Tetragonal Nb5Fe4Si4 from first principles

The starting structure is that of Nb5Cu4Si4 (I4/m), with Cu replaced by Fe.

VASP relaxed the atoms and the lattice in PBE, with PBE PAW potentials (Si, Fe_pv, Nb_pv), a 520 eV cutoff, Gaussian smearing of 0.1 eV and 8×8×8 k-points along the computed cell's own vectors. The spins are collinear and spin–orbit coupling is left out, so no moment has an orbital part. An atom's moment is the part within a sphere round it, so the atoms' moments needn't add up to the cell's.

Computing times, on virtual CPUs of a shared Intel Xeon server
Method | k-points | Work | Runs | Total CPU time
PBE (VASP) | 8×8×8 | 1 cell of 13 atoms, relaxed | 7 | 9 h
A total includes any relaxation, mostly from another method's geometry, and further runs for band edges, spin states, other properties or references, whose cells and meshes can differ.

The PBE formation energy is against the pure elements, each relaxed by the same method, and has no fitted corrections. In a test on known compounds, such values lay typically 0.05 eV per atom from measured enthalpies, and over 0.18 in one case of ten. It doesn't show whether the crystal is stable against other compounds.

The crystal is tetragonal (I4/m). Its 13-atom cell in JSON:
{"lattice_angstrom": [[0.0, 0.0, -3.5724], [5.051, -5.051, -1.7862], [-5.051, -5.051, 1.7862]], "species": ["Si", "Si", "Si", "Si", "Fe", "Fe", "Fe", "Fe", "Nb", "Nb", "Nb", "Nb", "Nb"], "fractional": [[0.2404, 0.3177, 0.7986], [0.4418, 0.7986, 0.6823], [0.5582, 0.2014, 0.3177], [0.7596, 0.6823, 0.2014], [0.4036, 0.5269, 0.3342], [0.5964, 0.4731, 0.6658], [0.9305, 0.6658, 0.5269], [0.0695, 0.3342, 0.4731], [0.5, 0.0, 0.0], [0.1279, 0.6695, 0.9254], [0.2025, 0.9254, 0.3305], [0.7975, 0.0746, 0.6695], [0.8721, 0.3305, 0.0746]]}

Spin moments in μB, in the same order of atoms:
PBE: 0.00 0.00 0.00 0.00 0.00 0.00 0.00 0.00 0.00 0.00 0.00 0.00 0.00

Net spin moment of the 13-atom cell: PBE gives 0.00 μB
Formation energy: PBE gives −0.578 eV/atom
Volume: PBE gives 14.02 Å³ per atom

In PBE the state given has no atom with a moment of 0.1 μB or more, and no gap or one of under 0.1 eV. Its spins started with sizes of 3 μB on Fe. The crystal was first relaxed from a start with parallel spins, and two other patterns of signs were then tried at that geometry. Both ended with much the same moments as the first. An order that wasn't tried may lie lower. The relaxation kept the symmetry of the atoms and their starting spins. Any distortions of under 0.02 Å were then averaged out.